Relaxed structures: Li2GeO3

Biaxial strain was applied to Li2GeO3 in the (001) plane. Positive strain is tensile. The atoms and the rest of the lattice relaxed, so that the only stress is the imposed one.

Li2GeO3 (Cmc21), -0.8% biaxial strain in the (001) plane, relaxed in PBEsol (Quantum ESPRESSO):
{"group": "Cmc2_1", "cell": {"a": 9.535, "b": 5.421, "c": 4.883}, "sites": [["Ge", "4a", 0, 0.1795, 0.997], ["Li", "8b", 0.1748, 0.3411, 0.4873], ["O", "4a", 0, 0.1379, 0.6253], ["O", "8b", 0.1544, 0.3196, 0.0925]]}

Li2GeO3 (Cmc21), -1.6% biaxial strain in the (001) plane, relaxed in PBEsol (Quantum ESPRESSO):
{"group": "Cmc2_1", "cell": {"a": 9.458, "b": 5.377, "c": 4.91}, "sites": [["Ge", "4a", 0, 0.1797, 0.9962], ["Li", "8b", 0.1744, 0.3403, 0.4858], ["O", "4a", 0, 0.1393, 0.6263], ["O", "8b", 0.1552, 0.3205, 0.0938]]}

Li2GeO3 (Cmc21), -2.4% biaxial strain in the (001) plane, relaxed in PBEsol (Quantum ESPRESSO):
{"group": "Cmc2_1", "cell": {"a": 9.381, "b": 5.333, "c": 4.936}, "sites": [["Ge", "4a", 0, 0.1799, 0.9955], ["Li", "8b", 0.174, 0.3395, 0.4843], ["O", "4a", 0, 0.1407, 0.6274], ["O", "8b", 0.1559, 0.3214, 0.0952]]}

Li2GeO3 (Cmc21), -2.4% biaxial strain in the (001) plane, other dimensions held, relaxed in PBEsol (Quantum ESPRESSO):
{"group": "Cmc2_1", "cell": {"a": 9.381, "b": 5.333, "c": 4.855}, "sites": [["Ge", "4a", 0, 0.1811, 0.9954], ["Li", "8b", 0.1742, 0.3391, 0.4872], ["O", "4a", 0, 0.1412, 0.6224], ["O", "8b", 0.1561, 0.3221, 0.0948]]}
